Relaxed structures from a DFT study of interstitial Au in HfO2 (Pca21)

They can include metastable forms and reference structures, such as a clean host or a free molecule. Learned potentials proposed many of the starting structures, and made any amorphous part.

A periodic cell (AuHf32O64, charge +4, atomic moments summing to 0.9 μB), relaxed in r2SCAN:
97
Lattice="10.4923 0 0 5.2462 -10.0601 0 5.2462 0 -10.1175" pbc="T T T"
Hf 10.57 -8.871 -10.076
Hf 13.364 -1.228 -10.097
Hf 16.432 -8.818 -10.018
Hf 8.013 -1.436 -10.034
Au 13.761 -8.72 -9.876
O 14.962 -10.037 -9.038
O 14.539 -4.858 -8.852
O 6.961 -0.017 -8.86
O 19.994 -9.961 -8.78
O 11.913 -5.164 -8.84
O 17.167 -5.176 -8.847
O 9.302 -4.808 -8.849
O 12.244 -0.043 -8.822
O 13.757 -7.29 -8.429
O 8.616 -7.211 -8.373
O 11.258 -2.793 -8.362
O 6.072 -2.73 -8.446
O 11.194 -7.846 -8.26
O 8.638 -2.216 -8.289
O 13.88 -2.235 -8.305
O 16.54 -7.828 -8.237
Hf 10.291 -6.181 -7.569
Hf 15.612 -6.166 -7.576
Hf 7.708 -3.872 -7.559
Hf 12.932 -3.836 -7.539
Hf 5.055 -1.277 -7.478
Hf 10.367 -1.24 -7.489
Hf 18.314 -8.813 -7.431
Hf 12.774 -8.759 -7.232
O 14.256 -9.92 -6.395
O 6.439 -5.231 -6.321
O 11.691 -5.231 -6.314
O 9.055 -4.851 -6.307
O 14.335 -4.852 -6.334
O 11.665 -0.159 -6.328
O 6.362 -0.133 -6.293
O 9.035 -9.933 -6.226
O 14.865 -7.292 -5.947
O 9.683 -7.268 -5.834
O 12.34 -2.853 -5.802
O 7.083 -2.824 -5.837
O 4.469 -2.233 -5.762
O 9.74 -2.196 -5.77
O 7.101 -7.876 -5.698
O 12.27 -7.841 -5.567
Hf 15.837 -8.887 -5.105
Hf 8.022 -6.196 -5.015
Hf 13.283 -6.145 -5.023
Hf 5.399 -3.878 -5.041
Hf 10.624 -3.875 -5.036
Hf 7.995 -1.196 -5.046
Hf 13.233 -1.227 -5.014
Hf 10.532 -8.894 -4.936
O 14.481 -9.862 -3.829
O 6.63 -5.204 -3.793
O 11.857 -5.241 -3.792
O 9.252 -4.857 -3.792
O 14.493 -4.841 -3.811
O 6.605 -0.21 -3.799
O 11.819 -0.223 -3.832
O 9.202 -9.9 -3.711
O 5.906 -7.869 -3.3
O 13.835 -7.196 -3.286
O 11.187 -2.856 -3.267
O 5.945 -2.848 -3.263
O 8.559 -2.159 -3.274
O 8.584 -7.228 -3.241
O 3.323 -2.196 -3.245
O 11.152 -7.933 -3.149
Hf 7.57 -8.916 -2.687
Hf 12.969 -8.907 -2.594
Hf 10.337 -6.2 -2.553
Hf 12.923 -3.877 -2.569
Hf 7.691 -3.824 -2.562
Hf 5.058 -6.189 -2.53
Hf 5.086 -1.213 -2.511
Hf 10.301 -1.161 -2.528
O 8.827 -9.94 -1.285
O 11.701 -5.254 -1.259
O 6.475 -5.178 -1.277
O 3.853 -4.806 -1.286
O 9.119 -4.792 -1.296
O 6.468 -0.201 -1.253
O 1.095 -0.058 -1.278
O 14.281 -9.86 -1.24
O 12.59 -7.802 -0.81
O 7.174 -7.704 -0.781
O 12.385 -2.921 -0.794
O 9.816 -2.179 -0.75
O 4.621 -7.153 -0.723
O 7.181 -2.864 -0.732
O 4.519 -2.18 -0.742
O 9.893 -7.165 -0.6
Hf 13.352 -6.108 0
Hf 8.008 -5.908 -0.029
Hf 10.675 -3.863 -0.022
Hf 5.428 -3.823 -0.006

A periodic cell (AuHf32O64, charge +1), relaxed in r2SCAN:
97
Lattice="10.4923 0 0 5.2462 -10.0601 0 5.2462 0 -10.1175" pbc="T T T"
Hf 10.707 -8.85 -10.113
Hf 15.936 -8.791 -10.083
Hf 13.324 -6.195 -10.106
Hf 15.933 -3.875 -10.113
Hf 7.988 -1.142 -10.086
Au 10.926 -1.459 -9.646
O 17.412 -10.011 -8.988
O 19.903 -9.893 -8.852
O 11.903 -5.207 -8.873
O 17.157 -5.212 -8.86
O 9.276 -4.85 -8.867
O 14.533 -4.824 -8.856
O 6.692 -0.17 -8.842
O 14.508 -9.752 -8.733
O 11.221 -7.858 -8.298
O 16.465 -7.824 -8.304
O 8.602 -7.192 -8.324
O 13.822 -7.152 -8.29
O 5.94 -2.863 -8.302
O 8.515 -2.156 -8.263
O 13.806 -2.151 -8.311
O 11.099 -3.002 -7.883
Hf 12.947 -8.853 -7.566
Hf 10.334 -6.186 -7.571
Hf 15.561 -6.171 -7.579
Hf 7.677 -3.872 -7.576
Hf 12.954 -3.837 -7.552
Hf 5.108 -1.172 -7.557
Hf 18.234 -8.815 -7.536
Hf 10.117 -1.232 -7.26
O 11.651 -0.164 -6.366
O 9.061 -9.863 -6.322
O 11.743 -5.264 -6.31
O 6.463 -5.211 -6.32
O 9.093 -4.824 -6.325
O 14.337 -4.823 -6.312
O 6.423 -0.158 -6.318
O 14.226 -9.9 -6.21
O 12.406 -7.871 -5.756
O 9.762 -7.187 -5.801
O 15.027 -7.205 -5.785
O 7.152 -2.848 -5.784
O 4.543 -2.153 -5.762
O 7.155 -7.869 -5.747
O 12.447 -2.876 -5.688
O 9.725 -2.177 -5.544
Hf 10.66 -8.843 -5.069
Hf 13.293 -6.19 -5.054
Hf 5.415 -3.846 -5.051
Hf 13.288 -1.165 -5.059
Hf 15.9 -8.862 -5.028
Hf 8.041 -6.175 -5.042
Hf 10.71 -3.896 -5.048
Hf 7.943 -1.189 -4.941
O 14.521 -9.854 -3.766
O 9.271 -9.829 -3.799
O 6.652 -5.202 -3.798
O 11.916 -5.2 -3.788
O 9.288 -4.821 -3.797
O 14.534 -4.814 -3.79
O 11.909 -0.177 -3.809
O 6.613 -0.141 -3.81
O 11.21 -7.848 -3.272
O 13.844 -7.183 -3.262
O 5.99 -2.807 -3.277
O 3.337 -2.139 -3.263
O 5.972 -7.902 -3.236
O 8.585 -7.181 -3.242
O 11.212 -2.86 -3.226
O 8.549 -2.111 -3.122
Hf 5.071 -6.222 -2.567
Hf 5.069 -1.119 -2.603
Hf 10.369 -1.147 -2.559
Hf 7.728 -8.876 -2.518
Hf 12.954 -8.864 -2.538
Hf 10.34 -6.176 -2.534
Hf 7.718 -3.849 -2.517
Hf 12.958 -3.821 -2.52
O 6.504 -0.115 -1.376
O 14.407 -9.804 -1.269
O 6.493 -5.286 -1.303
O 11.726 -5.201 -1.27
O 3.849 -4.892 -1.288
O 9.108 -4.829 -1.268
O 1.248 -0.185 -1.266
O 9.106 -9.915 -1.237
O 4.448 -2.382 -0.874
O 12.409 -7.839 -0.766
O 7.218 -7.895 -0.704
O 4.574 -7.173 -0.707
O 9.802 -7.173 -0.73
O 1.936 -2.852 -0.694
O 7.234 -2.943 -0.677
O 9.885 -2.155 -0.731
Hf 5.405 -4.1 -0.058
Hf 13.283 -6.209 -0.006
Hf 8.275 -1.152 -0.035

A periodic cell (AuHf32O64, charge -1), relaxed in r2SCAN:
97
Lattice="10.4923 0 0 5.2462 -10.0601 0 5.2462 0 -10.1175" pbc="T T T"
Hf 10.696 -8.849 -10.111
Hf 15.922 -8.837 -10.111
Hf 13.268 -6.178 -10.107
Hf 18.645 -6.241 -10.11
Hf 10.687 -3.883 -10.069
Hf 15.995 -4.282 -9.998
O 14.524 -9.852 -8.915
O 6.693 -0.16 -8.898
O 11.889 -0.155 -8.892
O 19.745 -9.817 -8.822
O 17.203 -5.352 -8.783
O 11.896 -5.257 -8.802
O 14.518 -4.913 -8.78
O 9.294 -4.842 -8.803
O 11.194 -7.874 -8.273
O 8.598 -7.202 -8.278
O 13.822 -7.219 -8.297
O 11.162 -2.885 -8.256
O 8.559 -2.146 -8.346
O 16.427 -7.918 -8.24
O 5.92 -3.006 -8.169
O 13.721 -2.11 -8.096
Hf 10.354 -1.138 -7.672
Hf 12.93 -8.873 -7.608
Hf 18.217 -8.889 -7.59
Hf 7.725 -3.845 -7.564
Hf 15.548 -6.26 -7.478
Hf 10.33 -6.19 -7.513
Hf 12.879 -3.849 -7.501
Hf 5.02 -1.22 -7.548
O 14.357 -9.827 -6.399
O 6.455 -0.179 -6.373
O 11.733 -0.182 -6.368
O 9.097 -9.873 -6.311
O 6.448 -5.231 -6.283
O 11.658 -5.191 -6.261
O 9.036 -4.828 -6.254
O 14.299 -4.842 -6.272
O 9.832 -2.122 -6.004
O 7.125 -2.825 -5.851
O 7.174 -7.881 -5.766
O 12.418 -7.876 -5.77
O 9.787 -7.216 -5.744
O 15.017 -7.192 -5.715
O 12.376 -2.865 -5.66
O 4.553 -2.163 -5.7
Hf 8.073 -1.172 -5.206
Hf 10.684 -8.901 -5.073
Hf 15.949 -8.884 -5.096
Hf 13.292 -1.18 -5.057
Hf 8.047 -6.193 -4.986
Hf 13.248 -6.176 -4.998
Hf 5.465 -3.864 -5.028
Hf 10.527 -3.713 -4.919
O 14.465 -9.861 -3.892
O 8.918 -2.583 -3.928
O 11.883 -0.173 -3.861
O 9.287 -9.862 -3.808
O 6.695 -5.171 -3.773
O 14.563 -4.823 -3.769
O 6.683 -0.223 -3.843
O 11.927 -5.173 -3.748
O 9.348 -4.979 -3.745
O 5.966 -7.876 -3.268
O 11.234 -7.908 -3.257
O 8.602 -7.237 -3.197
O 13.834 -7.174 -3.183
O 6.041 -2.827 -3.199
O 3.365 -2.147 -3.198
O 11.249 -2.823 -3.096
Hf 10.172 -1.138 -2.669
Hf 7.7 -8.913 -2.551
Hf 5.122 -1.13 -2.553
Hf 12.977 -8.909 -2.526
Hf 5.146 -6.162 -2.527
Hf 10.368 -6.244 -2.531
Hf 12.997 -3.851 -2.499
Hf 7.812 -3.647 -2.426
O 8.312 -1.692 -1.977
O 9.128 -9.83 -1.297
O 14.472 -9.629 -1.279
O 11.831 -5.343 -1.261
O 6.537 -5.202 -1.261
O 3.918 -4.818 -1.252
O 1.279 -0.175 -1.341
O 6.438 -0.1 -1.279
O 9.18 -4.795 -1.227
O 7.206 -7.884 -0.713
O 12.459 -7.897 -0.667
O 4.65 -7.109 -0.662
O 9.829 -7.123 -0.658
O 4.647 -2.133 -0.703
O 2.063 -2.983 -0.607
O 7.24 -3.019 -0.384
Au 10.511 -1.857 -0.192
Hf 2.898 -1.162 -0.032
Hf 7.991 -1.158 -0.01

A periodic cell (AuHf32O64, charge -2, atomic moments summing to 0.8 μB), relaxed in r2SCAN:
97
Lattice="10.4923 0 0 5.2462 -10.0601 0 5.2462 0 -10.1175" pbc="T T T"
Hf 18.495 -6.233 -10.089
Hf 10.631 -3.873 -10.114
O 11.849 -0.275 -9.06
O 19.84 -9.951 -8.98
O 14.535 -9.876 -8.902
O 11.909 -5.228 -8.926
O 17.144 -5.232 -8.874
O 14.539 -4.855 -8.877
O 6.684 -0.185 -8.885
O 9.271 -4.875 -8.849
O 16.48 -7.931 -8.431
O 13.816 -7.19 -8.374
O 5.946 -2.862 -8.415
O 8.579 -2.207 -8.352
O 13.837 -2.188 -8.351
O 11.17 -7.91 -8.323
O 8.549 -7.238 -8.319
O 11.176 -2.907 -8.291
Hf 18.219 -9.041 -7.915
Hf 12.967 -8.871 -7.631
Hf 10.275 -6.264 -7.584
Hf 15.583 -6.248 -7.635
Hf 7.682 -3.87 -7.595
Hf 12.943 -3.868 -7.637
Hf 5.144 -1.194 -7.614
Hf 10.321 -1.167 -7.586
O 11.954 -0.482 -6.596
O 9.184 -9.87 -6.454
O 14.3 -9.932 -6.399
O 11.7 -5.254 -6.382
O 6.424 -5.196 -6.377
O 14.334 -4.832 -6.361
O 6.476 -0.152 -6.389
O 9.066 -4.796 -6.309
O 14.871 -7.263 -6.005
O 7.074 -2.728 -5.976
O 12.373 -7.869 -5.817
O 4.542 -2.176 -5.796
O 9.8 -2.191 -5.79
O 9.775 -7.169 -5.739
O 12.451 -2.971 -5.75
Au 7.406 -8.396 -5.475
Hf 13.268 -6.146 -5.154
Hf 8.032 -1.167 -5.16
Hf 10.665 -8.897 -5.14
Hf 10.673 -3.883 -5.09
Hf 13.271 -1.205 -5.145
Hf 5.427 -3.866 -5.018
Hf 7.999 -6.023 -4.854
Hf 15.591 -8.416 -4.526
O 5.955 -6.488 -4.113
O 7.132 -4.457 -4.075
O 9.247 -9.887 -3.877
O 11.769 -0.312 -3.852
O 6.597 -0.229 -3.89
O 14.387 -9.901 -3.81
O 11.97 -5.279 -3.809
O 9.472 -4.918 -3.772
O 14.488 -4.807 -3.774
O 13.927 -7.354 -3.451
O 11.19 -7.937 -3.275
O 11.175 -2.922 -3.251
O 3.265 -2.155 -3.265
O 8.584 -2.141 -3.333
O 5.859 -2.825 -3.141
O 8.504 -7.094 -3.011
Hf 12.881 -8.994 -2.585
Hf 7.646 -8.927 -2.563
Hf 12.936 -3.856 -2.565
Hf 5.012 -1.166 -2.583
Hf 10.341 -1.171 -2.613
O 5.666 -8.287 -2.475
Hf 10.366 -6.252 -2.512
Hf 5.008 -6.229 -2.402
Hf 7.809 -3.71 -2.423
O 6.468 -5.217 -1.38
O 6.457 -0.221 -1.381
O 9.08 -9.872 -1.317
O 14.321 -9.924 -1.322
O 11.719 -5.251 -1.282
O 3.799 -4.861 -1.252
O 9.112 -4.853 -1.264
O 1.267 -0.344 -1.272
O 9.732 -2.274 -0.852
O 12.433 -7.924 -0.8
O 9.849 -7.187 -0.682
O 1.926 -2.911 -0.724
O 4.53 -2.181 -0.726
O 7.268 -7.972 -0.6
O 4.511 -7.153 -0.561
O 7.125 -2.873 -0.645
Hf 5.479 -8.897 -0.147
Hf 10.632 -8.936 -0.082
Hf 8.087 -1.217 -0.057
Hf 8.061 -6.223 -0.038
Hf 10.676 -3.89 -0.041
Hf 2.797 -1.208 -0.016

A periodic cell (AuHf32O64, charge -2, atomic moments summing to 0.8 μB), relaxed in r2SCAN:
97
Lattice="10.4923 0 0 5.2462 -10.0601 0 5.2462 0 -10.1175" pbc="T T T"
Hf 13.234 -6.217 -10.108
Hf 18.418 -6.466 -9.999
O 17.991 -8.47 -9.619
O 14.441 -9.858 -8.952
O 19.822 -9.992 -8.873
O 11.824 -5.238 -8.863
O 17.095 -5.217 -8.851
O 9.221 -4.871 -8.858
O 14.404 -4.708 -8.892
O 11.764 -0.477 -8.892
O 6.624 -0.232 -8.897
O 11.099 -7.938 -8.313
O 5.922 -2.936 -8.268
O 8.547 -2.171 -8.328
O 13.784 -2.171 -8.263
O 13.655 -7.082 -8.227
O 11.092 -2.945 -8.25
O 8.513 -7.079 -8.017
Au 15.812 -8.176 -7.779
Hf 18.257 -8.953 -7.614
Hf 12.874 -8.896 -7.638
Hf 10.309 -6.189 -7.565
Hf 7.746 -3.875 -7.602
Hf 12.831 -3.815 -7.595
Hf 5.084 -1.236 -7.588
Hf 10.297 -1.152 -7.586
Hf 15.51 -5.753 -7.539
O 9.117 -9.926 -6.366
O 14.265 -9.936 -6.358
O 6.467 -0.22 -6.393
O 6.489 -5.17 -6.279
O 11.697 -5.238 -6.301
O 9.097 -4.822 -6.296
O 14.278 -4.728 -6.278
O 11.791 -0.344 -6.274
O 12.429 -7.921 -5.832
O 9.828 -7.191 -5.756
O 7.166 -2.858 -5.793
O 9.792 -2.203 -5.755
O 15.071 -7.078 -5.693
O 12.412 -2.902 -5.74
O 4.571 -2.169 -5.724
O 7.282 -7.977 -5.607
Hf 10.642 -8.931 -5.161
Hf 15.97 -8.884 -5.084
Hf 13.284 -6.226 -5.069
Hf 8.054 -1.21 -5.085
Hf 13.281 -1.2 -5.06
Hf 8.099 -6.23 -5.007
Hf 10.666 -3.882 -5.009
Hf 5.445 -3.832 -4.974
O 14.529 -9.894 -3.857
O 6.635 -0.237 -3.878
O 9.268 -9.892 -3.849
O 6.695 -5.225 -3.765
O 11.963 -5.243 -3.759
O 9.334 -4.882 -3.756
O 14.551 -4.844 -3.768
O 11.9 -0.198 -3.787
O 11.162 -7.945 -3.488
O 13.86 -7.245 -3.339
O 5.947 -7.896 -3.211
O 8.606 -7.212 -3.192
O 5.971 -2.869 -3.216
O 11.201 -2.852 -3.236
O 3.328 -2.194 -3.233
O 8.571 -2.197 -3.25
Hf 12.914 -8.895 -2.681
Hf 7.689 -8.881 -2.55
Hf 5.047 -1.18 -2.57
Hf 10.31 -1.162 -2.569
Hf 5.028 -6.217 -2.511
Hf 7.73 -3.888 -2.487
Hf 12.94 -3.888 -2.474
Hf 10.443 -6.349 -2.426
O 12.053 -7.472 -1.39
O 6.519 -0.188 -1.376
O 9.097 -9.894 -1.348
O 14.317 -9.842 -1.335
O 6.415 -5.235 -1.256
O 11.606 -5.068 -1.263
O 3.787 -4.899 -1.251
O 1.206 -0.205 -1.29
O 9.044 -4.883 -1.244
O 9.754 -2.15 -0.753
O 7.107 -7.911 -0.705
O 9.678 -7.257 -0.678
O 4.455 -7.245 -0.696
O 7.152 -2.878 -0.679
O 1.897 -2.823 -0.692
O 4.535 -2.184 -0.75
Hf 10.805 -8.885 -0.13
Hf 5.376 -8.941 -0.034
Hf 5.351 -3.893 0.001
Hf 10.623 -3.805 -0.034
Hf 2.801 -1.144 -0.037
Hf 8.008 -1.133 -0.011

A periodic cell (AuHf32O64, charge -3), relaxed in r2SCAN:
97
Lattice="10.4923 0 0 5.2462 -10.0601 0 5.2462 0 -10.1175" pbc="T T T"
Hf 8.051 -1.155 -10.102
Hf 13.225 -1.129 -10.103
Hf 15.78 -8.739 -9.888
Hf 13.86 -6.276 -9.652
O 13.817 -8.294 -9.259
O 9.621 -0.312 -9.093
O 19.798 -9.857 -8.852
O 11.947 -5.171 -8.928
O 17.168 -5.148 -8.867
O 9.291 -4.842 -8.888
O 6.669 -0.165 -8.874
O 12.025 -0.094 -8.828
O 14.594 -4.576 -8.723
O 11.14 -7.854 -8.339
O 8.521 -7.153 -8.298
O 5.992 -2.783 -8.34
O 11.244 -2.843 -8.337
O 8.593 -2.241 -8.295
O 13.8 -2.091 -8.25
O 16.358 -8.01 -7.994
Hf 10.345 -6.137 -7.646
Hf 12.968 -3.861 -7.613
Hf 7.698 -3.841 -7.59
Hf 5.099 -1.156 -7.597
Hf 10.404 -1.229 -7.558
Hf 18.23 -8.859 -7.55
Hf 12.871 -8.708 -7.544
O 13.593 -6.698 -7.478
Hf 15.606 -6.156 -7.466
O 14.325 -9.814 -6.448
O 11.69 -5.164 -6.362
O 9.106 -9.839 -6.338
O 6.542 -5.161 -6.307
O 9.124 -4.785 -6.347
O 11.759 -0.217 -6.335
O 6.452 -0.133 -6.335
O 14.408 -4.66 -6.241
O 9.806 -7.165 -5.858
O 7.16 -2.795 -5.804
O 12.369 -2.846 -5.796
O 4.577 -2.116 -5.785
O 7.206 -7.91 -5.728
O 12.366 -7.902 -5.651
O 9.768 -2.128 -5.725
O 15.127 -7.096 -5.551
Hf 13.305 -6.164 -5.186
Hf 15.897 -8.89 -5.127
Hf 10.63 -8.844 -5.054
Hf 8.049 -6.18 -5.091
Hf 10.647 -3.842 -5.055
Hf 13.309 -1.206 -5.122
Hf 8.017 -1.109 -5.08
Hf 5.445 -3.818 -5.032
O 9.275 -9.911 -3.856
O 14.496 -9.867 -3.856
O 11.9 -5.193 -3.863
O 11.853 -0.283 -3.868
O 6.663 -5.225 -3.828
O 9.236 -4.815 -3.805
O 14.502 -4.802 -3.794
O 6.64 -0.154 -3.796
O 16.35 -7.977 -3.358
O 8.59 -7.265 -3.423
O 11.142 -7.879 -3.255
O 13.702 -7.182 -3.259
O 5.961 -2.79 -3.298
O 3.294 -2.187 -3.325
O 11.139 -2.872 -3.225
O 8.529 -2.149 -3.243
Hf 7.69 -9.007 -2.724
Hf 4.937 -6.242 -2.62
Hf 10.279 -6.178 -2.57
Hf 12.931 -3.853 -2.554
Hf 10.261 -1.166 -2.565
Hf 12.836 -8.847 -2.486
Hf 7.658 -3.857 -2.477
Hf 5.056 -1.15 -2.509
O 6.145 -4.908 -1.483
O 8.937 -9.94 -1.373
O 14.252 -9.868 -1.288
O 11.645 -5.193 -1.3
O 3.682 -4.903 -1.285
O 1.137 -0.125 -1.319
O 9.085 -4.79 -1.204
O 6.377 -0.169 -1.246
Au 6.935 -7.148 -1.12
O 9.808 -7.229 -0.961
O 4.473 -2.265 -0.859
O 4.371 -7.273 -0.757
O 1.9 -2.822 -0.754
O 12.318 -7.873 -0.658
O 7.159 -2.801 -0.705
O 9.781 -2.104 -0.704
Hf 5.322 -8.955 -0.022
Hf 13.204 -6.191 -0.013
Hf 5.38 -3.829 -0.009
Hf 10.677 -3.787 -0.032

A periodic cell (AuHf32O64, charge -3, atomic moments summing to 1.6 μB), relaxed in r2SCAN:
97
Lattice="10.4923 0 0 5.2462 -10.0601 0 5.2462 0 -10.1175" pbc="T T T"
Hf 8.034 -1.18 -10.104
Hf 13.244 -1.161 -10.097
Hf 15.803 -8.854 -9.996
Hf 13.901 -6.224 -9.662
O 13.935 -8.276 -9.211
O 9.63 -0.359 -9.113
O 11.942 -5.167 -8.936
O 17.16 -5.188 -8.859
O 9.28 -4.838 -8.889
O 6.684 -0.151 -8.881
O 19.798 -9.864 -8.835
O 12.025 -0.083 -8.846
O 14.583 -4.556 -8.644
O 11.142 -7.861 -8.317
O 8.552 -7.161 -8.314
O 5.986 -2.788 -8.326
O 11.234 -2.835 -8.345
O 8.578 -2.24 -8.282
O 16.382 -7.905 -8.153
O 13.789 -2.088 -8.244
Hf 10.346 -6.136 -7.652
Hf 18.211 -8.839 -7.574
Hf 12.886 -8.683 -7.557
Hf 12.946 -3.858 -7.599
Hf 7.683 -3.847 -7.604
Hf 5.101 -1.163 -7.589
Hf 10.393 -1.235 -7.548
O 13.578 -6.68 -7.448
Hf 15.596 -6.147 -7.421
O 14.329 -9.803 -6.447
O 11.676 -5.157 -6.353
O 9.085 -9.821 -6.335
O 6.516 -5.146 -6.306
O 9.105 -4.785 -6.349
O 11.736 -0.181 -6.345
O 6.45 -0.13 -6.342
O 14.384 -4.651 -6.202
O 9.804 -7.157 -5.858
O 7.168 -7.874 -5.772
O 7.151 -2.794 -5.801
O 12.347 -2.82 -5.802
O 4.565 -2.1 -5.776
O 9.757 -2.124 -5.724
O 12.371 -7.912 -5.636
O 15.131 -7.096 -5.547
Hf 13.288 -6.165 -5.174
Hf 15.892 -8.896 -5.095
Hf 10.627 -8.841 -5.062
Hf 8.052 -6.179 -5.092
Hf 10.635 -3.839 -5.052
Hf 13.294 -1.188 -5.124
Hf 8.007 -1.107 -5.089
Hf 5.429 -3.803 -5.031
O 9.271 -9.908 -3.85
O 11.891 -5.193 -3.862
O 11.855 -0.261 -3.866
O 14.489 -9.865 -3.843
O 6.651 -5.233 -3.833
O 9.233 -4.823 -3.812
O 14.496 -4.795 -3.779
O 6.632 -0.161 -3.804
O 8.611 -7.28 -3.434
O 5.882 -7.966 -3.325
O 11.151 -7.886 -3.252
O 13.718 -7.182 -3.262
O 5.95 -2.792 -3.305
O 3.279 -2.177 -3.326
O 8.524 -2.149 -3.253
O 11.139 -2.872 -3.231
Hf 7.708 -8.996 -2.709
Hf 4.951 -6.218 -2.625
Hf 10.295 -6.181 -2.569
Hf 12.86 -8.855 -2.507
Hf 7.657 -3.86 -2.49
Hf 12.924 -3.854 -2.535
Hf 5.048 -1.166 -2.53
Hf 10.253 -1.188 -2.541
O 6.148 -4.903 -1.482
O 8.966 -9.913 -1.349
O 14.258 -9.877 -1.283
O 11.67 -5.217 -1.322
O 3.69 -4.918 -1.282
O 6.373 -0.188 -1.262
O 1.152 -0.128 -1.318
O 9.059 -4.758 -1.247
Au 6.931 -7.16 -1.061
O 9.908 -7.209 -0.912
O 4.454 -2.275 -0.882
O 4.407 -7.277 -0.763
O 12.367 -7.913 -0.682
O 1.888 -2.847 -0.742
O 7.145 -2.801 -0.71
O 9.772 -2.117 -0.706
Hf 5.313 -8.98 -0.008
Hf 13.209 -6.213 -0.022
Hf 10.641 -3.87 -0.013
Hf 5.372 -3.826 -0.013

A periodic cell (AuHf32O64, charge -3), relaxed in r2SCAN:
97
Lattice="10.4923 0 0 5.2462 -10.0601 0 5.2462 0 -10.1175" pbc="T T T"
Hf 18.497 -6.228 -10.102
Hf 10.641 -3.871 -10.108
O 11.827 -0.295 -9.069
O 19.856 -9.971 -8.989
O 14.532 -9.87 -8.917
O 11.921 -5.228 -8.927
O 17.163 -5.23 -8.868
O 14.557 -4.865 -8.86
O 6.689 -0.183 -8.885
O 9.28 -4.871 -8.848
O 16.477 -7.926 -8.486
O 8.567 -7.237 -8.364
O 13.818 -7.192 -8.363
O 5.945 -2.855 -8.411
O 8.578 -2.209 -8.358
O 13.83 -2.197 -8.353
O 11.166 -7.907 -8.316
O 11.176 -2.918 -8.283
Hf 18.203 -9.003 -7.966
Hf 12.962 -8.87 -7.631
Hf 10.267 -6.261 -7.578
Hf 15.604 -6.274 -7.608
Hf 7.683 -3.868 -7.584
Hf 12.95 -3.873 -7.624
Hf 5.136 -1.193 -7.609
Hf 10.32 -1.17 -7.596
O 11.952 -0.506 -6.6
O 9.175 -9.863 -6.457
O 14.287 -9.954 -6.428
O 11.695 -5.261 -6.38
O 6.394 -5.149 -6.381
O 6.465 -0.148 -6.392
O 9.06 -4.808 -6.307
O 14.316 -4.841 -6.349
O 14.855 -7.263 -5.993
O 7.068 -2.711 -5.978
O 12.366 -7.879 -5.811
O 4.53 -2.181 -5.799
O 9.795 -2.201 -5.791
O 9.781 -7.168 -5.736
O 12.447 -2.977 -5.733
Au 7.414 -8.39 -5.522
Hf 8.035 -1.162 -5.163
Hf 10.641 -8.904 -5.14
Hf 13.264 -6.162 -5.145
Hf 10.667 -3.89 -5.089
Hf 13.257 -1.185 -5.144
Hf 5.418 -3.868 -5.014
Hf 7.992 -6.066 -4.816
Hf 15.634 -8.409 -4.511
O 5.948 -6.452 -4.114
O 7.15 -4.441 -4.096
O 9.266 -9.921 -3.868
O 6.601 -0.233 -3.897
O 14.391 -9.895 -3.823
O 11.961 -5.288 -3.802
O 9.474 -4.916 -3.76
O 14.475 -4.797 -3.766
O 11.751 -0.365 -3.843
O 13.917 -7.339 -3.429
O 11.172 -7.946 -3.274
O 3.265 -2.16 -3.251
O 8.579 -2.135 -3.325
O 11.163 -2.938 -3.239
O 5.863 -2.839 -3.132
O 8.503 -7.054 -2.949
Hf 12.887 -8.988 -2.603
Hf 7.646 -8.915 -2.609
Hf 12.928 -3.853 -2.567
Hf 5.018 -1.176 -2.58
Hf 10.335 -1.171 -2.611
O 5.677 -8.277 -2.473
Hf 10.373 -6.253 -2.499
Hf 4.992 -6.22 -2.403
Hf 7.814 -3.717 -2.428
O 6.469 -5.213 -1.385
O 6.475 -0.227 -1.392
O 9.093 -9.872 -1.328
O 14.326 -9.915 -1.328
O 11.721 -5.243 -1.273
O 1.269 -0.339 -1.274
O 3.801 -4.85 -1.25
O 9.119 -4.841 -1.249
O 12.436 -7.915 -0.827
O 9.74 -2.27 -0.839
O 9.859 -7.183 -0.671
O 1.928 -2.905 -0.722
O 4.537 -2.178 -0.716
O 7.269 -7.969 -0.584
O 4.519 -7.146 -0.567
O 7.13 -2.873 -0.645
Hf 5.488 -8.892 -0.151
Hf 10.63 -8.95 -0.113
Hf 8.093 -1.215 -0.059
Hf 8.076 -6.229 -0.034
Hf 10.678 -3.888 -0.025
Hf 2.797 -1.197 -0.023
